Nb2TiVO8 (Cmm2)

This crystal was built from Nb2WVO8 (Cmm2; itself made from NbO2 by substitution) by replacing W by Ti.

Method
The geometry is from PBEsol (420 eV cutoff) under symmetry constraints. Values from the machine-learned potential PET-OMat-S and r2SCAN follow a separate relaxation.

Computing times, on virtual CPUs of a shared Intel Xeon (Granite Rapids) server
Method | k-points | One run
PBEsol | 6×6×5 | 97 s on 2 CPUs
r2SCAN | 6×6×5 | 1.9 min on 2 CPUs
HSEsol | 4×4×3 | 8.4 min on 4 CPUs
PET-OMat-S | n/a | under 1 s on 1 CPU
One run is the wall time to compute the 12-atom cell from scratch, at fixed geometry with those k-points, plus any analysis of its bands, orbitals and charges, which differs between methods.

The density of states is a broadened average over interpolated bands, and can be 20% or more from the value at the Fermi level itself. Bulk Nb2TiVO8 was computed with parallel spins. At its relaxed geometry under PBEsol, the lower of two antiparallel starts ends within 15 meV per magnetic atom, so the true order is left open.

Structure
The crystal is orthorhombic (Cmm2). Its primitive cell in POSCAR format:
Nb2TiVO8
1.0
3.3226 -3.32 0
3.3226 3.32 0
0 0 5.9536
O V Nb Ti
8 1 2 1
Direct
0.2999 0.7001 0
0.8028 0.8028 0.2521
0.7001 0.2999 0
0.1972 0.1972 0.2521
0.3025 0.6975 0.5026
0.7958 0.7958 0.7499
0.6975 0.3025 0.5026
0.2042 0.2042 0.7499
0 0 0.9922
0.5 0.5 0.2375
0 0 0.5104
0.5 0.5 0.7506

Properties
Property | PBEsol | PET-OMat-S | r2SCAN
Formation energy (eV/atom) | −2.719 | n/a | −2.947
Spin moment per atom (μB) | 0.24 | n/a | 0.25
Volume per atom (Å³) | 10.95 | 11.73 | 11.14
Density of states within 0.4 eV of E_F (states/eV per atom) | 0.44 | n/a | 0.33

It has no band gap in PBEsol, and the states at the Fermi level are mainly V d, Nb d and Ti d.

Stability
At 0 K, PET-OMat-S finds it unstable, with imaginary vibration at the zone centre (down to 36i cm⁻¹).